Relaxed structures: Fe3Ir

In Fe3Ir, one Ir atom in 8 was replaced by Ni or Pt. All runs used one cell of 32 atoms, in which the atoms and the lattice relaxed.

Fe3Ir (P4/mmm), spin-polarized, relaxed in r2SCAN:
{"group": "P4/mmm", "cell": {"a": 4.17, "c": 2.93}, "sites": [["Fe", "1a", 0, 0, 0], ["Fe", "2e", 0, 0.5, 0.5], ["Ir", "1c", 0.5, 0.5, 0]]}

Fe3Ir (P4/mmm), spin-polarized, relaxed in r2SCAN+rVV10:
{"group": "P4/mmm", "cell": {"a": 4.156, "c": 2.92}, "sites": [["Fe", "1a", 0, 0, 0], ["Fe", "2e", 0, 0.5, 0.5], ["Ir", "1c", 0.5, 0.5, 0]]}

Ni substituting for Ir in Fe3Ir (P4/mmm), 1 in 8, spin-polarized, relaxed in r2SCAN:
{"group": "I4/mmm", "cell": {"a": 8.321, "c": 11.665}, "sites": [["Fe", "8f", 0.25, 0.25, 0.25], ["Fe", "8h", 0.2491, 0.2491, 0.5], ["Fe", "16n", 0, 0.2472, 0.3768], ["Fe", "16n", 0, 0.2503, 0.1253], ["Ir", "2a", 0, 0, 0], ["Ir", "4c", 0, 0.5, 0], ["Ir", "4d", 0, 0.5, 0.25], ["Ir", "4e", 0, 0, 0.2514], ["Ni", "2b", 0, 0, 0.5]]}

Ni substituting for Ir in Fe3Ir (P4/mmm), 1 in 8, spin-polarized, relaxed in PBEsol:
{"group": "I4/mmm", "cell": {"a": 8.202, "c": 11.512}, "sites": [["Fe", "8f", 0.25, 0.25, 0.25], ["Fe", "8h", 0.2492, 0.2492, 0.5], ["Fe", "16n", 0, 0.2468, 0.3771], ["Fe", "16n", 0, 0.2502, 0.1253], ["Ir", "2a", 0, 0, 0], ["Ir", "4c", 0, 0.5, 0], ["Ir", "4d", 0, 0.5, 0.25], ["Ir", "4e", 0, 0, 0.2515], ["Ni", "2b", 0, 0, 0.5]]}

Ni substituting for Ir in Fe3Ir (P4/mmm), 1 in 8, spin-polarized, relaxed in r2SCAN+rVV10:
{"group": "I4/mmm", "cell": {"a": 8.292, "c": 11.627}, "sites": [["Fe", "8f", 0.25, 0.25, 0.25], ["Fe", "8h", 0.2491, 0.2491, 0.5], ["Fe", "16n", 0, 0.2471, 0.3769], ["Fe", "16n", 0, 0.2504, 0.1253], ["Ir", "2a", 0, 0, 0], ["Ir", "4c", 0, 0.5, 0], ["Ir", "4d", 0, 0.5, 0.25], ["Ir", "4e", 0, 0, 0.2514], ["Ni", "2b", 0, 0, 0.5]]}

Pt substituting for Ir in Fe3Ir (P4/mmm), 1 in 8, spin-polarized, relaxed in r2SCAN:
{"group": "I4/mmm", "cell": {"a": 8.354, "c": 11.724}, "sites": [["Fe", "8f", 0.25, 0.25, 0.25], ["Fe", "8h", 0.25, 0.25, 0], ["Fe", "16n", 0, 0.2499, 0.1247], ["Fe", "16n", 0, 0.2512, 0.374], ["Ir", "2a", 0, 0, 0], ["Ir", "4c", 0, 0.5, 0], ["Ir", "4d", 0, 0.5, 0.25], ["Ir", "4e", 0, 0, 0.2499], ["Pt", "2b", 0, 0, 0.5]]}

Pt substituting for Ir in Fe3Ir (P4/mmm), 1 in 8, spin-polarized, relaxed in PBEsol:
{"group": "I4/mmm", "cell": {"a": 8.243, "c": 11.58}, "sites": [["Fe", "8f", 0.25, 0.25, 0.25], ["Fe", "8h", 0.2499, 0.2499, 0.5], ["Fe", "16n", 0, 0.2499, 0.1248], ["Fe", "16n", 0, 0.2516, 0.3738], ["Ir", "2a", 0, 0, 0], ["Ir", "4c", 0, 0.5, 0], ["Ir", "4d", 0, 0.5, 0.25], ["Ir", "4e", 0, 0, 0.2501], ["Pt", "2b", 0, 0, 0.5]]}

Pt substituting for Ir in Fe3Ir (P4/mmm), 1 in 8, spin-polarized, relaxed in r2SCAN+rVV10:
{"group": "I4/mmm", "cell": {"a": 8.325, "c": 11.687}, "sites": [["Fe", "8f", 0.25, 0.25, 0.25], ["Fe", "8h", 0.25, 0.25, 0.5], ["Fe", "16n", 0, 0.2499, 0.1248], ["Fe", "16n", 0, 0.2512, 0.3741], ["Ir", "2a", 0, 0, 0], ["Ir", "4c", 0, 0.5, 0], ["Ir", "4d", 0, 0.5, 0.25], ["Ir", "4e", 0, 0, 0.2499], ["Pt", "2b", 0, 0, 0.5]]}
